Relaxed structures: InAl5As3Sb3

One point defect at a time was put into InAl5As3Sb3: As vacancy (next to 4 Al); Al-on-Sb antisite (site 1 of 3); Al-on-Sb antisite (site 3 of 3). The perfect cell has 36 atoms. Its lattice was held, and the atoms relaxed.

InAl5As3Sb3 (P3m1), relaxed in GAM (VASP):
{"group": "P3m1", "cell": {"a": 4.322, "c": 21.169}, "sites": [["Al", "1a", 0, 0, 0.0012], ["Al", "1a", 0, 0, 0.5015], ["Al", "1b", "1/3", "2/3", 0.1743], ["Al", "1c", "2/3", "1/3", 0.3284], ["Al", "1c", "2/3", "1/3", 0.8283], ["As", "1b", "1/3", "2/3", 0.5367], ["As", "1c", "2/3", "1/3", 0.21], ["As", "1c", "2/3", "1/3", 0.7108], ["In", "1b", "1/3", "2/3", 0.6652], ["Sb", "1a", 0, 0, 0.3737], ["Sb", "1a", 0, 0, 0.8735], ["Sb", "1b", "1/3", "2/3", 0.0463]]}

A neutral As vacancy (next to 4 Al) in InAl5As3Sb3 (P3m1), 36-atom cell, relaxed in r2SCAN (VASP):
{"group": "P31m", "cell": {"a": 7.352, "c": 20.821}, "sites": [["Al", "1a", 0, 0, 0.2931], ["Al", "1a", 0, 0, 0.8284], ["Al", "2b", "1/3", "2/3", 0.3311], ["Al", "2b", "1/3", "2/3", 0.8282], ["Al", "3c", 0, 0.3336, 0.1835], ["Al", "3c", 0, 0.6646, 0.0056], ["Al", "3c", 0, 0.674, 0.4978], ["As", "1a", 0, 0, 0.7093], ["As", "2b", "1/3", "2/3", 0.2135], ["As", "2b", "1/3", "2/3", 0.7098], ["As", "3c", 0, 0.3372, 0.5341], ["In", "3c", 0, 0.3343, 0.663], ["Sb", "3c", 0, 0.3286, 0.0537], ["Sb", "3c", 0, 0.6659, 0.876], ["Sb", "3c", 0, 0.6871, 0.3678]]}

A neutral As vacancy (next to 4 Al) in InAl5As3Sb3 (P3m1), 36-atom cell, relaxed in PBEsol (VASP):
{"group": "P31m", "cell": {"a": 7.343, "c": 20.774}, "sites": [["Al", "1a", 0, 0, 0.2808], ["Al", "1a", 0, 0, 0.8283], ["Al", "2b", "1/3", "2/3", 0.3309], ["Al", "2b", "1/3", "2/3", 0.8281], ["Al", "3c", 0, 0.322, 0.1877], ["Al", "3c", 0, 0.6647, 0.0072], ["Al", "3c", 0, 0.6755, 0.4965], ["As", "1a", 0, 0, 0.7086], ["As", "2b", "1/3", "2/3", 0.2131], ["As", "2b", "1/3", "2/3", 0.7092], ["As", "3c", 0, 0.3384, 0.5333], ["In", "3c", 0, 0.3347, 0.6621], ["Sb", "3c", 0, 0.3282, 0.0565], ["Sb", "3c", 0, 0.6658, 0.8772], ["Sb", "3c", 0, 0.6961, 0.3661]]}

A neutral As vacancy (next to 4 Al) in InAl5As3Sb3 (P3m1), 36-atom cell, relaxed in GAM (VASP):
{"group": "P31m", "cell": {"a": 7.486, "c": 21.169}, "sites": [["Al", "1a", 0, 0, 0.2674], ["Al", "1a", 0, 0, 0.8304], ["Al", "2b", "1/3", "2/3", 0.3298], ["Al", "2b", "1/3", "2/3", 0.8301], ["Al", "3c", 0, 0.3236, 0.1876], ["Al", "3c", 0, 0.6656, 0.0084], ["Al", "3c", 0, 0.6765, 0.4954], ["As", "1a", 0, 0, 0.711], ["As", "2b", "1/3", "2/3", 0.2138], ["As", "2b", "1/3", "2/3", 0.7115], ["As", "3c", 0, 0.3375, 0.5331], ["In", "3c", 0, 0.3346, 0.6636], ["Sb", "3c", 0, 0.3289, 0.0562], ["Sb", "3c", 0, 0.6658, 0.8782], ["Sb", "3c", 0, 0.6974, 0.3645]]}

A neutral Al-on-Sb antisite (site 1 of 3) in InAl5As3Sb3 (P3m1), 36-atom cell, spin-polarized, relaxed in r2SCAN (VASP):
{"group": "P31m", "cell": {"a": 7.352, "c": 20.821}, "sites": [["Al", "1a", 0, 0, 0.0539], ["Al", "1a", 0, 0, 0.1752], ["Al", "2b", "1/3", "2/3", 0.1767], ["Al", "3c", 0, 0.319, 0.9993], ["Al", "3c", 0, 0.333, 0.503], ["Al", "3c", 0, 0.665, 0.3292], ["Al", "3c", 0, 0.668, 0.8256], ["As", "1a", 0, 0, 0.5371], ["As", "2b", "1/3", "2/3", 0.5368], ["As", "3c", 0, 0.6649, 0.2113], ["As", "3c", 0, 0.6665, 0.7085], ["In", "1a", 0, 0, 0.6641], ["In", "2b", "1/3", "2/3", 0.6639], ["Sb", "2b", "1/3", "2/3", 0.0468], ["Sb", "3c", 0, 0.332, 0.3752], ["Sb", "3c", 0, 0.3342, 0.8719]]}

A neutral Al-on-Sb antisite (site 1 of 3) in InAl5As3Sb3 (P3m1), 36-atom cell, spin-polarized, relaxed in PBEsol (VASP):
{"group": "P31m", "cell": {"a": 7.343, "c": 20.774}, "sites": [["Al", "1a", 0, 0, 0.0545], ["Al", "1a", 0, 0, 0.1759], ["Al", "2b", "1/3", "2/3", 0.1764], ["Al", "3c", 0, 0.3176, 0.9995], ["Al", "3c", 0, 0.333, 0.5032], ["Al", "3c", 0, 0.6646, 0.3292], ["Al", "3c", 0, 0.6685, 0.8256], ["As", "1a", 0, 0, 0.537], ["As", "2b", "1/3", "2/3", 0.5367], ["As", "3c", 0, 0.6649, 0.2109], ["As", "3c", 0, 0.6665, 0.7081], ["In", "1a", 0, 0, 0.6639], ["In", "2b", "1/3", "2/3", 0.6637], ["Sb", "2b", "1/3", "2/3", 0.0466], ["Sb", "3c", 0, 0.3317, 0.3754], ["Sb", "3c", 0, 0.3346, 0.8721]]}

A neutral Al-on-Sb antisite (site 1 of 3) in InAl5As3Sb3 (P3m1), 36-atom cell, spin-polarized, relaxed in GAM (VASP):
{"group": "P31m", "cell": {"a": 7.486, "c": 21.169}, "sites": [["Al", "1a", 0, 0, 0.0533], ["Al", "1a", 0, 0, 0.1736], ["Al", "2b", "1/3", "2/3", 0.1758], ["Al", "3c", 0, 0.3168, 0.0001], ["Al", "3c", 0, 0.3331, 0.5016], ["Al", "3c", 0, 0.6653, 0.3289], ["Al", "3c", 0, 0.668, 0.8269], ["As", "1a", 0, 0, 0.5365], ["As", "2b", "1/3", "2/3", 0.5363], ["As", "3c", 0, 0.6653, 0.211], ["As", "3c", 0, 0.6664, 0.7098], ["In", "1a", 0, 0, 0.6646], ["In", "2b", "1/3", "2/3", 0.6644], ["Sb", "2b", "1/3", "2/3", 0.0462], ["Sb", "3c", 0, 0.3323, 0.3741], ["Sb", "3c", 0, 0.3338, 0.8729]]}

A neutral Al-on-Sb antisite (site 3 of 3) in InAl5As3Sb3 (P3m1), 36-atom cell, spin-polarized, relaxed in r2SCAN (VASP):
{"group": "P31m", "cell": {"a": 7.352, "c": 20.821}, "sites": [["Al", "1a", 0, 0, 0.0014], ["Al", "1a", 0, 0, 0.5024], ["Al", "1a", 0, 0, 0.8806], ["Al", "2b", "1/3", "2/3", 0.002], ["Al", "2b", "1/3", "2/3", 0.5023], ["Al", "3c", 0, 0.3177, 0.825], ["Al", "3c", 0, 0.333, 0.3286], ["Al", "3c", 0, 0.6651, 0.176], ["As", "3c", 0, 0.3322, 0.2105], ["As", "3c", 0, 0.3347, 0.7082], ["As", "3c", 0, 0.6667, 0.5362], ["In", "3c", 0, 0.6687, 0.6633], ["Sb", "1a", 0, 0, 0.3747], ["Sb", "2b", "1/3", "2/3", 0.3744], ["Sb", "2b", "1/3", "2/3", 0.8727], ["Sb", "3c", 0, 0.6666, 0.0483]]}

A neutral Al-on-Sb antisite (site 3 of 3) in InAl5As3Sb3 (P3m1), 36-atom cell, spin-polarized, relaxed in PBEsol (VASP):
{"group": "P31m", "cell": {"a": 7.343, "c": 20.774}, "sites": [["Al", "1a", 0, 0, 0.0021], ["Al", "1a", 0, 0, 0.5028], ["Al", "1a", 0, 0, 0.8812], ["Al", "2b", "1/3", "2/3", 0.0014], ["Al", "2b", "1/3", "2/3", 0.5026], ["Al", "3c", 0, 0.3161, 0.8252], ["Al", "3c", 0, 0.3329, 0.3287], ["Al", "3c", 0, 0.6649, 0.1761], ["As", "3c", 0, 0.3319, 0.2102], ["As", "3c", 0, 0.3351, 0.7079], ["As", "3c", 0, 0.6666, 0.5361], ["In", "3c", 0, 0.6692, 0.6632], ["Sb", "1a", 0, 0, 0.375], ["Sb", "2b", "1/3", "2/3", 0.3746], ["Sb", "2b", "1/3", "2/3", 0.8723], ["Sb", "3c", 0, 0.666, 0.0484]]}

A neutral Al-on-Sb antisite (site 3 of 3) in InAl5As3Sb3 (P3m1), 36-atom cell, spin-polarized, relaxed in GAM (VASP):
{"group": "P31m", "cell": {"a": 7.486, "c": 21.169}, "sites": [["Al", "1a", 0, 0, 0.0004], ["Al", "1a", 0, 0, 0.5013], ["Al", "1a", 0, 0, 0.8807], ["Al", "2b", "1/3", "2/3", 0.0022], ["Al", "2b", "1/3", "2/3", 0.5012], ["Al", "3c", 0, 0.3158, 0.8264], ["Al", "3c", 0, 0.3331, 0.3286], ["Al", "3c", 0, 0.6655, 0.175], ["As", "3c", 0, 0.3325, 0.2105], ["As", "3c", 0, 0.3343, 0.7098], ["As", "3c", 0, 0.6666, 0.5359], ["In", "3c", 0, 0.6687, 0.6641], ["Sb", "1a", 0, 0, 0.3738], ["Sb", "2b", "1/3", "2/3", 0.3736], ["Sb", "2b", "1/3", "2/3", 0.8733], ["Sb", "3c", 0, 0.6676, 0.0474]]}
